Trigonal BaMgTe2 from first principles

This crystal was built from CaMgTe2 (R-3m) by replacing Ca by Ba.

r2SCAN: meta-GGA DFT (VASP), gave the structure
HSE06: hybrid DFT (VASP), relaxed for itself

Computing times, on virtual CPUs of a shared AMD EPYC server
Method | k-points | One run
r2SCAN (VASP) | 8×8×8 | not given
TASK (GPAW) | 8×8×8 | 9 min on 2 CPUs
MGGAC (VASP) | 8×8×8 | not given
r2SCAN0 (VASP) | 4×4×4 | not given
HSE06 (VASP) | 4×4×4 | not given
One run is the wall time to compute the 4-atom cell from scratch, at fixed geometry with those k-points, plus any analysis of its bands, orbitals and charges, which differs between methods. Semilocal runs correct the energies, forces and stresses of r2SCAN0 (VASP) and HSE06 (VASP) for a coarse k-mesh, and a single run's time leaves them out.

Spin-orbit coupling is left out of the properties listed below, though the crystal holds Te. For the thermal conductivity, force constants were fitted to randomly displaced supercells, with k-meshes of their own, for the phonons' Boltzmann equation with three-phonon, four-phonon and isotope scattering. The crystal is perfect, ordered and at its 0 K volume, and conduction and scattering by electrons are left out. With r2SCAN or PBEsol, half of about 90 measured crystals came within a fifth and nine in ten within a factor of 2, not counting the softest and most anharmonic, for which no value is given. Heat that tunnels between modes is added, by Wigner's formula. Where no program gave Born charges under r2SCAN, PBEsol's were used, which in eleven tests changed a value by up to 4%. Where vibrations are sensitive to thermal motion, as here, PBEsol has typically come out a sixth too low. A random alloy can conduct several times less than an ordered one, and tens of times less if its masses differ widely. A learned potential lacks long-range dipole forces, and is typically 10 to 25% from DFT. The HSE06 k-mesh is coarse, which can put its gap about 0.05 eV off.

The crystal is trigonal, R-3m (No. 166, hexagonal axes), with a = 4.582 Å, c = 22.702 Å. Its sites are Mg 3b (0, 0, 1/2); Ba 3a (0, 0, 0); Te 6c (0, 0, 0.2355).

Property | r2SCAN | HSE06
Band gap (eV) | 1.80 | 2.09
Formation energy (eV/atom) | −1.473 | −1.431
Volume per atom (Å³) | 34.40 | 34.01
Mean lattice thermal conductivity at 300 K (W/(m K)) | 1.26 | n/a

In r2SCAN the gap is indirect; the valence edge is mainly Te p; the conduction edge is mainly Ba d. r2SCAN0 typically makes a semiconductor's gap 0.7 eV too wide. The hybrid r2SCAN0 in the program VASP disagrees on the band gap, giving 2.95 eV. The machine-learned potential PET-OMAD-S disagrees on the mean lattice thermal conductivity at 300 K, giving 1.64 W/(m K).

At 0 K, r2SCAN finds no imaginary vibration at the zone centre.